Relaxed structures: Au2AgInSb

In Au2AgInSb, every Ag atom was replaced by Pd or Sn. Each began in the structure of Au2AgInSb, and the atoms and the lattice relaxed within its symmetry.

Au2AgInSb (P3m1), relaxed in PBEsol (our DFT code):
{"group": "P3m1", "cell": {"a": 4.278, "c": 6.918}, "sites": [["Ag", "1a", 0, 0, 0.3855], ["Au", "1a", 0, 0, 0.7984], ["Au", "1c", "2/3", "1/3", 0.199], ["In", "1c", "2/3", "1/3", 0.6089], ["Sb", "1b", "1/3", "2/3", 0.0082]]}

Au2AgInSb (P3m1), relaxed in rVV10 (VASP):
{"group": "P3m1", "cell": {"a": 4.385, "c": 7.235}, "sites": [["Ag", "1a", 0, 0, 0.3868], ["Au", "1a", 0, 0, 0.7948], ["Au", "1c", "2/3", "1/3", 0.2015], ["In", "1c", "2/3", "1/3", 0.6076], ["Sb", "1b", "1/3", "2/3", 0.0093]]}

Au2AgInSb (P3m1), relaxed in r2SCAN+SOC (our DFT code):
{"group": "P3m1", "cell": {"a": 4.306, "c": 6.966}, "sites": [["Ag", "1a", 0, 0, 0.386], ["Au", "1a", 0, 0, 0.7961], ["Au", "1c", "2/3", "1/3", 0.201], ["In", "1c", "2/3", "1/3", 0.6101], ["Sb", "1b", "1/3", "2/3", 0.0068]]}

Au2AgInSb (P3m1), relaxed in HSE06 (our DFT code) (doubtful: it relaxed to a cell whose proportions differ from the given one's by over 8%):
{"group": "P3m1", "cell": {"a": 4.479, "c": 6.509}, "sites": [["Ag", "1a", 0, 0, 0.3684], ["Au", "1a", 0, 0, 0.8037], ["Au", "1c", "2/3", "1/3", 0.1824], ["In", "1c", "2/3", "1/3", 0.6211], ["Sb", "1b", "1/3", "2/3", 0.0244]]}

Au2PdInSb (P3m1), relaxed in PBEsol (our DFT code):
{"group": "P3m1", "cell": {"a": 4.099, "c": 7.272}, "sites": [["Au", "1a", 0, 0, 0.7943], ["Au", "1c", "2/3", "1/3", 0.2032], ["In", "1c", "2/3", "1/3", 0.5885], ["Pd", "1a", 0, 0, 0.4018], ["Sb", "1b", "1/3", "2/3", 0.0123]]}

Au2PdInSb (P3m1), relaxed in rVV10 (VASP):
{"group": "P3m1", "cell": {"a": 4.179, "c": 7.655}, "sites": [["Au", "1a", 0, 0, 0.7906], ["Au", "1c", "2/3", "1/3", 0.2058], ["In", "1c", "2/3", "1/3", 0.5854], ["Pd", "1a", 0, 0, 0.4055], ["Sb", "1b", "1/3", "2/3", 0.0127]]}

Au2PdInSb (P3m1), relaxed in SG4 (VASP):
{"group": "P3m1", "cell": {"a": 4.12, "c": 7.149}, "sites": [["Au", "1a", 0, 0, 0.7974], ["Au", "1c", "2/3", "1/3", 0.2001], ["In", "1c", "2/3", "1/3", 0.5905], ["Pd", "1a", 0, 0, 0.3991], ["Sb", "1b", "1/3", "2/3", 0.0129]]}

Au2PdInSb (P3m1), relaxed in r2SCAN+SOC (our DFT code):
{"group": "P3m1", "cell": {"a": 4.118, "c": 7.339}, "sites": [["Au", "1a", 0, 0, 0.7928], ["Au", "1c", "2/3", "1/3", 0.2038], ["In", "1c", "2/3", "1/3", 0.5879], ["Pd", "1a", 0, 0, 0.4039], ["Sb", "1b", "1/3", "2/3", 0.0115]]}

Au2PdInSb (P3m1), relaxed in HSE06 (our DFT code):
{"group": "P3m1", "cell": {"a": 4.192, "c": 7.142}, "sites": [["Au", "1a", 0, 0, 0.7994], ["Au", "1c", "2/3", "1/3", 0.1964], ["In", "1c", "2/3", "1/3", 0.589], ["Pd", "1a", 0, 0, 0.4014], ["Sb", "1b", "1/3", "2/3", 0.0138]]}

Au2SnInSb (P3m1), relaxed in PBEsol (our DFT code):
{"group": "P3m1", "cell": {"a": 4.46, "c": 6.924}, "sites": [["Au", "1a", 0, 0, 0.7848], ["Au", "1c", "2/3", "1/3", 0.2145], ["In", "1c", "2/3", "1/3", 0.6441], ["Sb", "1b", "1/3", "2/3", 0.9978], ["Sn", "1a", 0, 0, 0.3588]]}

Au2SnInSb (P3m1), relaxed in rVV10 (VASP):
{"group": "P3m1", "cell": {"a": 4.558, "c": 7.294}, "sites": [["Au", "1a", 0, 0, 0.7872], ["Au", "1c", "2/3", "1/3", 0.2108], ["In", "1c", "2/3", "1/3", 0.6429], ["Sb", "1b", "1/3", "2/3", 0.0012], ["Sn", "1a", 0, 0, 0.3579]]}

Au2SnInSb (P3m1), relaxed in SG4 (VASP):
{"group": "P3m1", "cell": {"a": 4.472, "c": 6.817}, "sites": [["Au", "1a", 0, 0, 0.7876], ["Au", "1c", "2/3", "1/3", 0.212], ["In", "1c", "2/3", "1/3", 0.6451], ["Sb", "1b", "1/3", "2/3", 0.9972], ["Sn", "1a", 0, 0, 0.358]]}

Au2SnInSb (P3m1), relaxed in r2SCAN+SOC (our DFT code):
{"group": "P3m1", "cell": {"a": 4.456, "c": 7.063}, "sites": [["Au", "1a", 0, 0, 0.7789], ["Au", "1c", "2/3", "1/3", 0.2214], ["In", "1c", "2/3", "1/3", 0.6434], ["Sb", "1b", "1/3", "2/3", 0.9956], ["Sn", "1a", 0, 0, 0.3607]]}

Au2SnInSb (P3m1), relaxed in HSE06 (our DFT code) (doubtful: it relaxed to a cell whose proportions differ from the given one's by over 8%):
{"group": "P3m1", "cell": {"a": 4.601, "c": 6.684}, "sites": [["Au", "1a", 0, 0, 0.7819], ["Au", "1c", "2/3", "1/3", 0.223], ["In", "1c", "2/3", "1/3", 0.659], ["Sb", "1b", "1/3", "2/3", 0.9927], ["Sn", "1a", 0, 0, 0.3433]]}
